Relaxed structures: AgAlS2

Biaxial strain was applied to AgAlS2 in the (110) plane. Positive strain is tensile. The atoms and the rest of the lattice relaxed, so that the only stress is the imposed one.

AgAlS2 (I-42d), -1.2% biaxial strain in the (110) plane, relaxed in r2SCAN (VASP):
{"group": "Fdd2", "cell": {"a": 7.996, "b": 8.19, "c": 10.216}, "sites": [["Ag", "8a", 0, 0, 0.2529], ["Al", "8a", 0, 0, 0.7501], ["S", "16b", 0.0215, 0.2269, 0.8735]]}

AgAlS2 (I-42d), -1.2% biaxial strain in the (110) plane, relaxed in PBEsol (Quantum ESPRESSO):
{"group": "Fdd2", "cell": {"a": 7.865, "b": 8.056, "c": 10.32}, "sites": [["Ag", "8a", 0, 0, 0.2528], ["Al", "8a", 0, 0, 0.7502], ["S", "16b", 0.0178, 0.2308, 0.8735]]}

AgAlS2 (I-42d), -1.2% biaxial strain in the (110) plane, relaxed in HSE06 (VASP):
{"group": "Fdd2", "cell": {"a": 8.017, "b": 8.204, "c": 10.254}, "sites": [["Ag", "8a", 0, 0, 0.2523], ["Al", "8a", 0, 0, 0.7503], ["S", "16b", 0.0223, 0.2263, 0.8737]]}

AgAlS2 (I-42d), +1.2% biaxial strain in the (110) plane, relaxed in r2SCAN (VASP):
{"group": "Fdd2", "cell": {"a": 8.002, "b": 8.191, "c": 10.464}, "sites": [["Ag", "8a", 0, 0, 0.9974], ["Al", "8a", 0, 0, 0.4999], ["S", "16b", 0.0221, 0.2738, 0.8763]]}

AgAlS2 (I-42d), +1.2% biaxial strain in the (110) plane, relaxed in PBEsol (Quantum ESPRESSO):
{"group": "Fdd2", "cell": {"a": 7.869, "b": 8.056, "c": 10.571}, "sites": [["Ag", "8a", 0, 0, 0.0025], ["Al", "8a", 0, 0, 0.5002], ["S", "16b", 0.0182, 0.2304, 0.6236]]}

AgAlS2 (I-42d), +1.2% biaxial strain in the (110) plane, relaxed in HSE06 (VASP):
{"group": "Fdd2", "cell": {"a": 8.026, "b": 8.212, "c": 10.503}, "sites": [["Ag", "8a", 0, 0, 0.9979], ["Al", "8a", 0, 0, 0.4997], ["S", "16b", 0.023, 0.2744, 0.8762]]}

AgAlS2 (I-42d), +2.4% biaxial strain in the (110) plane, relaxed in r2SCAN (VASP):
{"group": "Fdd2", "cell": {"a": 7.915, "b": 8.288, "c": 10.588}, "sites": [["Ag", "8a", 0, 0, 0.0049], ["Al", "8a", 0, 0, 0.5001], ["S", "16b", 0.0217, 0.2251, 0.6225]]}

AgAlS2 (I-42d), +2.4% biaxial strain in the (110) plane, relaxed in PBEsol (Quantum ESPRESSO):
{"group": "Fdd2", "cell": {"a": 7.782, "b": 8.152, "c": 10.696}, "sites": [["Ag", "8a", 0, 0, 0.0049], ["Al", "8a", 0, 0, 0.5003], ["S", "16b", 0.0177, 0.2295, 0.6224]]}

AgAlS2 (I-42d), +2.4% biaxial strain in the (110) plane, relaxed in HSE06 (VASP):
{"group": "Fdd2", "cell": {"a": 7.948, "b": 8.309, "c": 10.628}, "sites": [["Ag", "8a", 0, 0, 0.0036], ["Al", "8a", 0, 0, 0.5006], ["S", "16b", 0.0228, 0.2244, 0.6229]]}

AgAlS2 (I-42d), +2.4% biaxial strain in the (110) plane, other dimensions held, relaxed in r2SCAN (VASP):
{"group": "Fdd2", "cell": {"a": 8.093, "b": 8.288, "c": 10.588}, "sites": [["Ag", "8a", 0, 0, 0.0018], ["Al", "8a", 0, 0, 0.5004], ["S", "16b", 0.0234, 0.2251, 0.6239]]}

AgAlS2 (I-42d), +2.4% biaxial strain in the (110) plane, other dimensions held, relaxed in PBEsol (Quantum ESPRESSO):
{"group": "Fdd2", "cell": {"a": 7.961, "b": 8.152, "c": 10.696}, "sites": [["Ag", "8a", 0, 0, 0.0019], ["Al", "8a", 0, 0, 0.5004], ["S", "16b", 0.0192, 0.2296, 0.6238]]}

AgAlS2 (I-42d), +2.4% biaxial strain in the (110) plane, other dimensions held, relaxed in HSE06 (VASP):
{"group": "Fdd2", "cell": {"a": 8.115, "b": 8.309, "c": 10.628}, "sites": [["Ag", "8a", 0, 0, 0.0012], ["Al", "8a", 0, 0, 0.5006], ["S", "16b", 0.0244, 0.2243, 0.6241]]}
